Relaxed structures: ZnZrN2

Hydrostatic pressure was applied to ZnZrN2. The atoms and the lattice relaxed at each pressure.

ZnZrN2 (P3m1), relaxed in WC (GPAW):
{"group": "P3m1", "cell": {"a": 3.259, "c": 5.237}, "sites": [["N", "1a", 0, 0, 0.6328], ["N", "1c", "2/3", "1/3", 0.1897], ["Zn", "1a", 0, 0, 0.0005], ["Zr", "1b", "1/3", "2/3", 0.447]]}

ZnZrN2 (P3m1), at 2.5 GPa, relaxed in r2SCAN (VASP):
{"group": "P3m1", "cell": {"a": 3.268, "c": 5.259}, "sites": [["N", "1a", 0, 0, 0.6333], ["N", "1c", "2/3", "1/3", 0.1891], ["Zn", "1a", 0, 0, 0.0002], ["Zr", "1b", "1/3", "2/3", 0.4476]]}

ZnZrN2 (P3m1), at 2.5 GPa, relaxed in PBEsol (Quantum ESPRESSO):
{"group": "P3m1", "cell": {"a": 3.248, "c": 5.215}, "sites": [["N", "1a", 0, 0, 0.6336], ["N", "1c", "2/3", "1/3", 0.1889], ["Zn", "1a", 0, 0, 0.001], ["Zr", "1b", "1/3", "2/3", 0.4465]]}

ZnZrN2 (P3m1), at 2.5 GPa, relaxed in WC (GPAW):
{"group": "P3m1", "cell": {"a": 3.246, "c": 5.213}, "sites": [["N", "1a", 0, 0, 0.6333], ["N", "1c", "2/3", "1/3", 0.189], ["Zn", "1a", 0, 0, 0.0009], ["Zr", "1b", "1/3", "2/3", 0.4469]]}

ZnZrN2 (P3m1), at 5 GPa, relaxed in r2SCAN (VASP):
{"group": "P3m1", "cell": {"a": 3.256, "c": 5.235}, "sites": [["N", "1a", 0, 0, 0.6337], ["N", "1c", "2/3", "1/3", 0.1883], ["Zn", "1a", 0, 0, 0.0006], ["Zr", "1b", "1/3", "2/3", 0.4475]]}

ZnZrN2 (P3m1), at 5 GPa, relaxed in PBEsol (Quantum ESPRESSO):
{"group": "P3m1", "cell": {"a": 3.236, "c": 5.192}, "sites": [["N", "1a", 0, 0, 0.6341], ["N", "1c", "2/3", "1/3", 0.1882], ["Zn", "1a", 0, 0, 0.0014], ["Zr", "1b", "1/3", "2/3", 0.4464]]}

ZnZrN2 (P3m1), at 5 GPa, relaxed in WC (GPAW):
{"group": "P3m1", "cell": {"a": 3.234, "c": 5.19}, "sites": [["N", "1a", 0, 0, 0.6338], ["N", "1c", "2/3", "1/3", 0.1883], ["Zn", "1a", 0, 0, 0.0012], ["Zr", "1b", "1/3", "2/3", 0.4468]]}

ZnZrN2 (P3m1), at 10 GPa, relaxed in r2SCAN (VASP):
{"group": "P3m1", "cell": {"a": 3.233, "c": 5.192}, "sites": [["N", "1a", 0, 0, 0.6346], ["N", "1c", "2/3", "1/3", 0.1872], ["Zn", "1a", 0, 0, 0.001], ["Zr", "1b", "1/3", "2/3", 0.4473]]}

ZnZrN2 (P3m1), at 10 GPa, relaxed in PBEsol (Quantum ESPRESSO):
{"group": "P3m1", "cell": {"a": 3.213, "c": 5.15}, "sites": [["N", "1a", 0, 0, 0.635], ["N", "1c", "2/3", "1/3", 0.187], ["Zn", "1a", 0, 0, 0.002], ["Zr", "1b", "1/3", "2/3", 0.4462]]}

ZnZrN2 (P3m1), at 10 GPa, relaxed in WC (GPAW):
{"group": "P3m1", "cell": {"a": 3.211, "c": 5.148}, "sites": [["N", "1a", 0, 0, 0.6347], ["N", "1c", "2/3", "1/3", 0.1871], ["Zn", "1a", 0, 0, 0.0018], ["Zr", "1b", "1/3", "2/3", 0.4466]]}
